PbSnBr2I2 (Pm)

The starting structure is that of PbI2 (P3m1), with half of the I replaced by Br and half of the Pb replaced by Sn in one ordered arrangement.

Quantum ESPRESSO relaxed the cell in rev-vdW-DF2, with SPMS 1.0 norm-conserving PBE pseudopotentials, cutoffs of 40 Ry for the orbitals and 160 Ry for the density, and Gaussian smearing of 0.02 eV. That geometry also served for the hybrid HSE06@PBE (GPAW).

Computing times, on virtual CPUs of a shared server
Method | k-points | One run
rev-vdW-DF2 (Quantum ESPRESSO) | 3×5×1 | 4.8 min on 16 CPUs
r2SCAN (VASP) | 3×5×1 | not given
HSE06@PBE (GPAW) | 2×3×1 | not given
One run is the wall time to compute the 30-atom cell from scratch, at fixed geometry with those k-points, plus any analysis of its bands, orbitals and charges, which differs between methods.

The HSE06@PBE k-mesh misses a band edge, which was reached by a step of 0.11 eV along the rev-vdW-DF2 bands. Spin-orbit coupling is left out of the properties listed below, though the crystal holds I and Pb. The formation energy's elemental references include the Br2 molecule and the I2 molecule.

Property | rev-vdW-DF2 | HSE06@PBE
Band gap (eV) | 1.70 | 2.40
Formation energy (eV/atom) | −0.963 | n/a
Volume per atom (Å³) | 38.24 | n/a
Harmonic-mean electron mass (m_e) | 0.409 | n/a

In rev-vdW-DF2 the valence edge is mainly I p and Sn s; the conduction edge is mainly Sn p and Pb p.

The crystal is monoclinic (Pm). Its primitive cell in POSCAR format:
PbSnBr2I2
1.0
0 7.6904 -0.0012
4.4479 0 0
0 0.262 -33.5416
Br Sn I Pb
10 5 10 5
Direct
0.1649 0.5 0.1117
0.1901 0.5 0.5024
0.9961 0 0.0111
0.0037 0 0.4052
0.658 0 0.1108
0.659 0 0.6967
0.4936 0.5 0.2044
0.6585 0 0.5033
0.6529 0 0.3036
0.5081 0.5 0.5951
0.3426 0 0.4527
0.3453 0 0.6438
0.329 0 0.2536
0.501 0.5 0.8531
0.816 0.5 0.2548
0.1798 0.5 0.7011
0.9882 0 0.1991
0.3441 0 0.7957
0.1563 0.5 0.31
0.1636 0.5 0.9102
0.0022 0 0.5896
0.8277 0.5 0.794
0.4994 0.5 0.0038
0.6664 0 0.9097
0.519 0.5 0.3965
0.0006 0 0.8514
0.3273 0 0.0616
0.8437 0.5 0.4559
0.8313 0.5 0.6473
0.8318 0.5 0.0618